Relaxed structures: FeS

One point defect at a time was put into FeS: S vacancy; Fe vacancy; S-on-Fe antisite. The perfect cell has 32 atoms. Its lattice was held, and the atoms relaxed.

A neutral S vacancy in FeS (P4/nmm), 32-atom cell, spin-polarized, relaxed in PBE+D3(BJ):
{"group": "I4mm", "cell": {"a": 10.087, "c": 9.726}, "sites": [["Fe", "8c", 0.1202, 0.1202, 0.8759], ["Fe", "8c", 0.1257, 0.1257, 0.371], ["Fe", "16e", 0.1248, 0.3737, 0.8756], ["S", "2a", 0, 0, 0.2477], ["S", "4b", 0, 0.5, 0.252], ["S", "8c", 0.2472, 0.2472, 0.7494], ["S", "8d", 0, 0.2476, 0.4979], ["S", "8d", 0, 0.2519, 0.0041]]}
